Relaxed structures: GaTe

One point defect at a time was put into a sheet of GaTe: Ga vacancy; Te vacancy; Ga-on-Te antisite. The perfect cell has 36 atoms. Its lattice was held, and the atoms relaxed.

A sheet of GaTe, relaxed in PBEsol (GPAW):
36
Lattice="12.152 0 0 -6.076 10.524 0 0 0 18.0064" pbc="T T F"
Te 2.025 1.169 6.508
Te 6.076 1.169 6.508
Te 10.127 1.169 6.508
Te 0 4.677 6.508
Te 4.051 4.677 6.508
Te 8.101 4.677 6.508
Te -2.025 8.185 6.508
Te 2.025 8.185 6.508
Te 6.076 8.185 6.508
Ga 0 2.339 7.785
Ga 4.051 2.339 7.785
Ga 8.101 2.339 7.785
Ga -2.025 5.847 7.785
Ga 2.025 5.847 7.785
Ga 6.076 5.847 7.785
Ga -4.051 9.355 7.785
Ga 0 9.355 7.785
Ga 4.051 9.355 7.785
Ga 0 2.339 10.222
Ga 4.051 2.339 10.222
Ga 8.101 2.339 10.222
Ga -2.025 5.847 10.222
Ga 2.025 5.847 10.222
Ga 6.076 5.847 10.222
Ga -4.051 9.355 10.222
Ga 0 9.355 10.222
Ga 4.051 9.355 10.222
Te 2.025 1.169 11.498
Te 6.076 1.169 11.498
Te 10.127 1.169 11.498
Te 0 4.677 11.498
Te 4.051 4.677 11.498
Te 8.101 4.677 11.498
Te -2.025 8.185 11.498
Te 2.025 8.185 11.498
Te 6.076 8.185 11.498

A neutral Ga vacancy in a sheet of GaTe, 36-atom cell, relaxed in PBEsol (GPAW):
35
Lattice="12.152 0 0 -6.076 10.524 0 0 0 18.0064" pbc="T T F"
Te 5.936 1.128 6.407
Te 10.101 1.154 6.381
Te 8.074 4.706 6.439
Te 1.919 8.084 6.407
Te 6.087 8.147 6.439
Te 3.98 4.636 6.503
Te -2.055 8.168 6.481
Te 1.634 1.285 7.092
Te -0.095 4.28 7.092
Ga 8.065 2.289 7.554
Ga 3.99 9.347 7.554
Ga 6.033 5.821 7.723
Ga -0.021 9.342 7.721
Ga 4.002 2.306 7.796
Ga 1.973 5.821 7.796
Ga -2.095 5.855 7.809
Ga -4.078 9.29 7.809
Ga 0.284 2.503 9.354
Ga 8.116 2.371 9.99
Ga 4.086 9.351 9.99
Ga 4.15 2.357 10.231
Ga -2.001 5.887 10.247
Ga 2.091 5.924 10.231
Ga 6.098 5.859 10.171
Ga -4.003 9.355 10.246
Ga 0.021 9.367 10.17
Te 10.434 1.347 10.816
Te 1.97 1.281 11.264
Te 0.07 4.573 11.264
Te 6.211 1.179 11.433
Te 8.11 4.639 11.408
Te 6.048 8.212 11.408
Te 2.101 8.297 11.434
Te 4.101 4.706 11.486
Te -1.966 8.219 11.528

A neutral Te vacancy in a sheet of GaTe, 36-atom cell, relaxed in PBEsol (GPAW):
35
Lattice="12.152 0 0 -6.076 10.524 0 0 0 18.0064" pbc="T T F"
Te 2.025 1.169 6.221
Te 8.101 4.677 6.544
Te 2.025 8.185 6.48
Te 6.072 1.16 6.568
Te 10.131 1.16 6.568
Te 0.01 4.678 6.568
Te 4.041 4.678 6.568
Te -2.019 8.194 6.568
Te 6.07 8.194 6.568
Ga 0.113 2.273 7.718
Ga 3.938 2.273 7.718
Ga -4.051 9.485 7.718
Ga 8.101 2.343 7.823
Ga -2.03 5.844 7.823
Ga 6.08 5.844 7.823
Ga 2.025 5.89 7.829
Ga 0.038 9.333 7.829
Ga 4.013 9.333 7.829
Ga 0.375 2.122 10.178
Ga 3.676 2.122 10.178
Ga -4.051 9.788 10.178
Ga 8.101 2.345 10.261
Ga -2.031 5.844 10.261
Ga 6.081 5.844 10.261
Ga 2.025 5.87 10.264
Ga 0.021 9.343 10.264
Ga 4.03 9.343 10.264
Te 5.935 1.193 11.433
Te 10.268 1.193 11.433
Te 0.05 4.543 11.433
Te 4 4.543 11.433
Te -2.116 8.296 11.433
Te 6.167 8.296 11.433
Te 8.101 4.677 11.543
Te 2.025 8.185 11.585

A neutral Ga-on-Te antisite in a sheet of GaTe, 36-atom cell, relaxed in PBEsol (GPAW):
36
Lattice="12.152 0 0 -6.076 10.524 0 0 0 18.0064" pbc="T T F"
Te 6.09 1.162 6.504
Te 10.113 1.162 6.504
Te -0.001 4.693 6.504
Te 4.052 4.693 6.504
Te 8.101 4.677 6.528
Te -2.013 8.177 6.504
Te 2.025 8.185 6.544
Te 6.063 8.177 6.504
Te 2.025 1.169 6.6
Ga 8.101 2.332 7.795
Ga -0.048 2.366 7.814
Ga 4.099 2.366 7.814
Ga -2.02 5.85 7.795
Ga 2.025 5.836 7.798
Ga 6.07 5.85 7.795
Ga -4.051 9.299 7.814
Ga -0.01 9.36 7.798
Ga 4.06 9.36 7.798
Ga 8.101 2.339 10.235
Ga -2.026 5.846 10.235
Ga 2.025 5.831 10.237
Ga 6.077 5.846 10.235
Ga -0.014 9.363 10.237
Ga 4.065 9.363 10.237
Ga -0.071 2.379 10.275
Ga 4.121 2.379 10.275
Ga -4.051 9.273 10.275
Ga 2.025 1.169 10.701
Te 6.098 1.165 11.541
Te 10.105 1.165 11.541
Te -0.008 4.698 11.541
Te 4.058 4.698 11.541
Te 8.101 4.677 11.518
Te -2.011 8.168 11.541
Te 2.025 8.185 11.493
Te 6.062 8.168 11.541
